Relaxed structures: Ba2NF

Films of Ba2NF with (10-10) faces were cut to different thicknesses. Each has the bulk's composition, and bare surfaces. The in-plane lattice was held at the bulk's, and all atoms relaxed.

Ba2NF (R-3m), relaxed in r2SCAN+D3(BJ):
{"group": "R-3m", "cell": {"a": 3.979, "c": 19.792}, "sites": [["Ba", "6c", 0, 0, 0.2575], ["F", "3b", 0, 0, 0.5], ["N", "3a", 0, 0, 0]]}

The (10-10) surface of Ba2NF (R-3m), 3.4 Å film, relaxed in r2SCAN:
12
Lattice="3.9943 0 0 0 19.9177 0 0 0 15.2778" pbc="T T F"
F 1.997 9.973 6.175
Ba 1.997 12.422 6.166
Ba 1.997 1.792 6.595
Ba 0 8.277 7.194
N 1.997 19.674 7.4
F 0 3.32 7.639
N 0 13.278 7.639
N 1.997 6.883 7.877
Ba 0 18.28 8.084
Ba 1.997 4.847 8.682
Ba 1.997 14.135 9.111
F 1.997 16.584 9.103

The (10-10) surface of Ba2NF (R-3m), 3.4 Å film, relaxed in PBEsol:
12
Lattice="3.9452 0 0 0 19.8264 0 0 0 15.2778" pbc="T T F"
F 1.973 9.948 6.236
Ba 1.973 12.373 6.174
Ba 1.973 1.775 6.646
Ba 0 8.268 7.208
N 1.973 19.562 7.429
F 0 3.304 7.639
N 0 13.218 7.639
N 1.973 6.873 7.849
Ba 0 18.167 8.07
Ba 1.973 4.834 8.631
F 1.973 16.487 9.042
Ba 1.973 14.062 9.104

The (10-10) surface of Ba2NF (R-3m), 3.4 Å film, relaxed in r2SCAN+D3(BJ):
12
Lattice="3.9787 0 0 0 19.7924 0 0 0 15.2778" pbc="T T F"
Ba 1.989 12.371 6.146
F 1.989 9.924 6.16
Ba 1.989 1.779 6.577
Ba 0 8.255 7.219
N 1.989 19.535 7.376
F 0 3.299 7.639
N 0 13.195 7.639
N 1.989 6.855 7.902
Ba 0 18.135 8.059
Ba 1.989 4.819 8.701
Ba 1.989 14.019 9.132
F 1.989 16.466 9.118

The (10-10) surface of Ba2NF (R-3m), 5.7 Å film, relaxed in r2SCAN:
20
Lattice="3.9943 0 0 0 19.9177 0 0 0 17.5555" pbc="T T F"
F 1.997 17.255 6.394
Ba 1.997 11.223 6.523
N 0 12.719 7.021
Ba 1.997 14.74 7.125
Ba 1.997 3.498 7.216
Ba 0 18.812 7.327
N 1.997 5.713 7.894
Ba 0 7.295 7.874
N 1.997 0 8.778
F 0 3.273 8.794
F 1.997 9.959 8.778
F 0 16.645 8.762
Ba 0 12.623 9.681
N 1.997 14.205 9.661
Ba 0 1.106 10.228
Ba 1.997 16.42 10.34
Ba 1.997 5.178 10.431
N 0 7.199 10.535
Ba 1.997 8.694 11.032
F 1.997 2.663 11.161

The (10-10) surface of Ba2NF (R-3m), 5.7 Å film, relaxed in PBEsol:
20
Lattice="3.9452 0 0 0 19.8264 0 0 0 17.5555" pbc="T T F"
F 1.973 17.222 6.418
Ba 1.973 11.243 6.651
Ba 1.973 3.307 7.228
N 0 12.754 7.155
Ba 1.973 14.728 7.164
Ba 0 18.774 7.304
Ba 0 7.092 7.783
N 1.973 5.535 7.877
N 1.973 0 8.778
F 0 3.126 8.761
F 1.973 9.913 8.778
F 0 16.7 8.794
N 1.973 14.292 9.678
Ba 0 12.734 9.773
Ba 0 1.052 10.251
Ba 1.973 16.52 10.327
Ba 1.973 5.098 10.392
N 0 7.072 10.4
Ba 1.973 8.583 10.904
F 1.973 2.604 11.138

The (10-10) surface of Ba2NF (R-3m), 5.7 Å film, relaxed in r2SCAN+D3(BJ):
20
Lattice="3.9787 0 0 0 19.7924 0 0 0 17.5555" pbc="T T F"
F 1.989 17.155 6.366
Ba 1.989 11.136 6.511
N 0 12.629 7.014
Ba 1.989 14.651 7.122
Ba 1.989 3.466 7.231
Ba 0 18.706 7.309
N 1.989 5.682 7.895
Ba 0 7.269 7.88
F 0 16.526 8.725
N 1.989 0 8.778
F 0 3.267 8.83
F 1.989 9.896 8.778
Ba 0 12.524 9.676
N 1.989 14.11 9.66
Ba 0 1.086 10.247
Ba 1.989 16.326 10.325
Ba 1.989 5.141 10.434
N 0 7.163 10.542
Ba 1.989 8.657 11.045
F 1.989 2.638 11.189

The (10-10) surface of Ba2NF (R-3m), 8.0 Å film, relaxed in r2SCAN:
28
Lattice="3.9943 0 0 0 19.9177 0 0 0 19.8333" pbc="T T F"
F 1.997 17.087 6.38
Ba 0 18.905 6.467
Ba 1.997 2.933 6.594
Ba 1.997 12.253 6.892
N 1.997 5.358 7.057
Ba 0 6.794 7.071
N 1.997 0.385 7.537
N 0 13.595 7.818
F 0 3.162 8.262
Ba 1.997 15.465 8.282
F 1.997 10.952 9.039
Ba 0 0.9 9.468
Ba 1.997 4.834 9.658
N 0 6.639 9.917
F 0 16.598 9.917
Ba 1.997 8.445 10.175
Ba 0 12.379 10.365
F 1.997 2.327 10.794
F 0 10.117 11.572
Ba 1.997 17.732 11.551
N 0 19.601 12.016
N 1.997 12.894 12.296
Ba 0 6.484 12.762
N 1.997 7.921 12.777
Ba 1.997 1.025 12.941
Ba 1.997 10.345 13.239
Ba 0 14.291 13.366
F 1.997 16.109 13.453

The (10-10) surface of Ba2NF (R-3m), 8.0 Å film, relaxed in PBEsol:
28
Lattice="3.9452 0 0 0 19.8264 0 0 0 19.8333" pbc="T T F"
F 1.973 17.055 6.421
Ba 0 18.867 6.462
Ba 1.973 2.911 6.659
Ba 1.973 12.225 6.925
Ba 0 6.75 7.144
N 1.973 5.32 7.176
N 1.973 0.404 7.552
N 0 13.562 7.84
F 0 3.117 8.298
Ba 1.973 15.424 8.283
F 1.973 10.94 9.038
Ba 0 0.866 9.475
Ba 1.973 4.803 9.712
N 0 6.609 9.917
F 0 16.522 9.917
Ba 1.973 8.414 10.121
Ba 0 12.352 10.358
F 1.973 2.278 10.795
F 0 10.1 11.535
Ba 1.973 17.62 11.55
N 0 19.482 11.993
N 1.973 12.814 12.281
Ba 0 6.467 12.69
N 1.973 7.898 12.657
Ba 1.973 0.993 12.908
Ba 1.973 10.306 13.174
Ba 0 14.177 13.371
F 1.973 15.989 13.412

The (10-10) surface of Ba2NF (R-3m), 8.0 Å film, relaxed in r2SCAN+D3(BJ):
28
Lattice="3.9787 0 0 0 19.7924 0 0 0 19.8333" pbc="T T F"
F 1.989 16.968 6.342
Ba 0 18.786 6.428
Ba 1.989 2.922 6.583
Ba 1.989 12.171 6.9
N 1.989 5.341 7.062
Ba 0 6.783 7.081
N 1.989 0.373 7.521
N 0 13.517 7.821
F 0 3.136 8.256
Ba 1.989 15.386 8.274
F 1.989 10.893 9.056
Ba 0 0.87 9.452
Ba 1.989 4.796 9.654
N 0 6.597 9.917
F 0 16.494 9.917
Ba 1.989 8.399 10.179
Ba 0 12.325 10.381
F 1.989 2.302 10.778
F 0 10.058 11.577
Ba 1.989 17.602 11.559
N 0 19.47 12.012
N 1.989 12.822 12.313
Ba 0 6.412 12.752
N 1.989 7.854 12.772
Ba 1.989 1.024 12.933
Ba 1.989 10.273 13.25
Ba 0 14.201 13.405
F 1.989 16.02 13.491

The (10-10) surface of Ba2NF (R-3m), 10.2 Å film, relaxed in r2SCAN:
36
Lattice="3.9943 0 0 0 19.9177 0 0 0 22.1111" pbc="T T F"
Ba 1.997 2.044 6.445
Ba 1.997 12.352 6.435
Ba 0 8.575 6.773
F 0 3.436 7.378
N 1.997 7.427 7.52
F 1.997 17.219 7.479
N 0 13.314 7.652
N 1.997 0.636 8.208
F 1.997 10.483 8.279
Ba 0 18.636 8.305
Ba 1.997 5.293 8.636
Ba 1.997 14.954 8.802
Ba 0 1.75 9.909
Ba 0 11.822 9.857
F 0 16.648 10.15
Ba 1.997 8.204 10.176
N 0 6.523 10.333
F 1.997 3.32 11.056
N 1.997 13.278 11.056
N 0 0.116 11.778
Ba 1.997 18.353 11.935
F 0 9.909 11.962
Ba 0 4.889 12.202
Ba 0 14.735 12.254
Ba 1.997 11.603 13.309
Ba 1.997 1.346 13.475
Ba 0 7.921 13.806
F 1.997 16.074 13.832
N 1.997 6.003 13.903
N 0 13.243 14.459
F 1.997 9.338 14.632
N 1.997 19.13 14.591
F 0 3.203 14.733
Ba 0 17.982 15.338
Ba 1.997 4.595 15.666
Ba 1.997 14.205 15.676

The (10-10) surface of Ba2NF (R-3m), 10.2 Å film, relaxed in PBEsol:
36
Lattice="3.9452 0 0 0 19.8264 0 0 0 22.1111" pbc="T T F"
Ba 1.973 1.967 6.497
Ba 1.973 12.279 6.499
Ba 0 8.543 6.799
F 0 3.352 7.354
F 1.973 17.126 7.486
N 1.973 7.411 7.566
N 0 13.248 7.713
N 1.973 0.595 8.3
F 1.973 10.442 8.299
Ba 0 18.524 8.34
Ba 1.973 5.261 8.647
Ba 1.973 14.881 8.816
Ba 0 1.727 9.927
Ba 0 11.761 9.886
Ba 1.973 8.136 10.158
F 0 16.575 10.157
N 0 6.45 10.267
F 1.973 3.304 11.056
N 1.973 13.218 11.056
N 0 0.159 11.844
F 0 9.86 11.954
Ba 1.973 18.299 11.953
Ba 0 4.881 12.184
Ba 0 14.674 12.226
Ba 1.973 11.554 13.295
Ba 1.973 1.348 13.464
N 1.973 6.014 13.811
Ba 0 7.911 13.771
F 1.973 15.993 13.812
N 0 13.188 14.398
N 1.973 19.024 14.546
F 1.973 9.309 14.625
F 0 3.257 14.757
Ba 0 17.892 15.312
Ba 1.973 4.642 15.614
Ba 1.973 14.156 15.612

The (10-10) surface of Ba2NF (R-3m), 10.2 Å film, relaxed in r2SCAN+D3(BJ):
36
Lattice="3.9787 0 0 0 19.7924 0 0 0 22.1111" pbc="T T F"
Ba 1.989 2.063 6.424
Ba 1.989 12.284 6.432
Ba 0 8.538 6.8
F 0 3.449 7.371
F 1.989 17.121 7.464
N 1.989 7.39 7.559
N 0 13.238 7.656
N 1.989 0.661 8.186
F 1.989 10.425 8.281
Ba 0 18.538 8.301
Ba 1.989 5.257 8.67
Ba 1.989 14.87 8.806
Ba 0 1.761 9.886
Ba 0 11.743 9.858
F 0 16.55 10.145
Ba 1.989 8.164 10.207
N 0 6.485 10.376
F 1.989 3.299 11.056
N 1.989 13.195 11.056
N 0 0.112 11.735
Ba 1.989 18.226 11.904
F 0 9.84 11.966
Ba 0 4.837 12.225
Ba 0 14.647 12.253
Ba 1.989 11.519 13.305
Ba 1.989 1.34 13.441
Ba 0 7.852 13.81
F 1.989 15.965 13.83
N 1.989 5.937 13.925
N 0 13.152 14.455
F 1.989 9.269 14.647
N 1.989 19 14.552
F 0 3.148 14.74
Ba 0 17.852 15.311
Ba 1.989 4.534 15.687
Ba 1.989 14.106 15.679
